Relaxed structures: GaAlPAs

In GaAlPAs, one Ga atom in 8 was replaced by Zn or In. All runs used one cell of 32 atoms, in which the atoms and the lattice relaxed.

Zn substituting for Ga in GaAlPAs (Pmm2), 1 in 8, relaxed in r2SCAN (VASP):
{"group": "Fmm2", "cell": {"a": 15.722, "b": 15.737, "c": 11.13}, "sites": [["Al", "16e", 0.124, 0.1257, 0.7552], ["Al", "16e", 0.1254, 0.1238, 0.254], ["As", "8d", 0.1235, 0, 0.1245], ["As", "8d", 0.1247, 0, 0.6261], ["As", "16e", 0.125, 0.2495, 0.1249], ["Ga", "4a", 0, 0, 0.4957], ["Ga", "8b", 0.25, 0.25, 0.4957], ["Ga", "8c", 0, 0.2497, 0.9943], ["Ga", "8d", 0.249, 0, 0.9977], ["P", "8c", 0, 0.1245, 0.3746], ["P", "8c", 0, 0.1258, 0.8747], ["P", "16e", 0.2497, 0.1249, 0.8753], ["Zn", "4a", 0, 0, 0.9915]]}

Zn substituting for Ga in GaAlPAs (Pmm2), 1 in 8, relaxed in PBEsol (VASP):
{"group": "Fmm2", "cell": {"a": 15.709, "b": 15.712, "c": 11.126}, "sites": [["Al", "16e", 0.124, 0.1257, 0.7555], ["Al", "16e", 0.1255, 0.1236, 0.2543], ["As", "8d", 0.1228, 0, 0.1235], ["As", "8d", 0.1248, 0, 0.6257], ["As", "16e", 0.125, 0.2495, 0.1245], ["Ga", "4a", 0, 0, 0.4955], ["Ga", "8b", 0.25, 0.25, 0.4954], ["Ga", "8c", 0, 0.2497, 0.994], ["Ga", "8d", 0.2489, 0, 0.9977], ["P", "8c", 0, 0.1245, 0.375], ["P", "8c", 0, 0.1255, 0.8755], ["P", "16e", 0.2497, 0.1248, 0.8757], ["Zn", "4a", 0, 0, 0.9909]]}

In substituting for Ga in GaAlPAs (Pmm2), 1 in 8, relaxed in r2SCAN (VASP):
{"group": "Fmm2", "cell": {"a": 15.817, "b": 15.829, "c": 11.175}, "sites": [["Al", "16e", 0.1258, 0.1263, 0.7525], ["Al", "16e", 0.126, 0.1258, 0.2561], ["As", "8d", 0.1238, 0, 0.626], ["As", "8d", 0.1321, 0, 0.1323], ["As", "16e", 0.1253, 0.2493, 0.1242], ["Ga", "4a", 0, 0, 0.4958], ["Ga", "8b", 0.25, 0.25, 0.4958], ["Ga", "8c", 0, 0.2475, 0.4954], ["Ga", "8d", 0.2478, 0, 0.496], ["In", "4a", 0, 0, 0.9959], ["P", "8c", 0, 0.1237, 0.3742], ["P", "8c", 0, 0.1325, 0.8677], ["P", "16e", 0.2495, 0.1254, 0.8756]]}

In substituting for Ga in GaAlPAs (Pmm2), 1 in 8, relaxed in PBEsol (VASP):
{"group": "Fmm2", "cell": {"a": 15.802, "b": 15.806, "c": 11.163}, "sites": [["Al", "16e", 0.1259, 0.1263, 0.7527], ["Al", "16e", 0.126, 0.1259, 0.2564], ["As", "8d", 0.1238, 0, 0.6256], ["As", "8d", 0.1321, 0, 0.1319], ["As", "16e", 0.1253, 0.2493, 0.1237], ["Ga", "4a", 0, 0, 0.4957], ["Ga", "8b", 0.25, 0.25, 0.4956], ["Ga", "8c", 0, 0.2475, 0.4953], ["Ga", "8d", 0.2478, 0, 0.4957], ["In", "4a", 0, 0, 0.9957], ["P", "8c", 0, 0.1237, 0.3746], ["P", "8c", 0, 0.1325, 0.8681], ["P", "16e", 0.2495, 0.1254, 0.876]]}
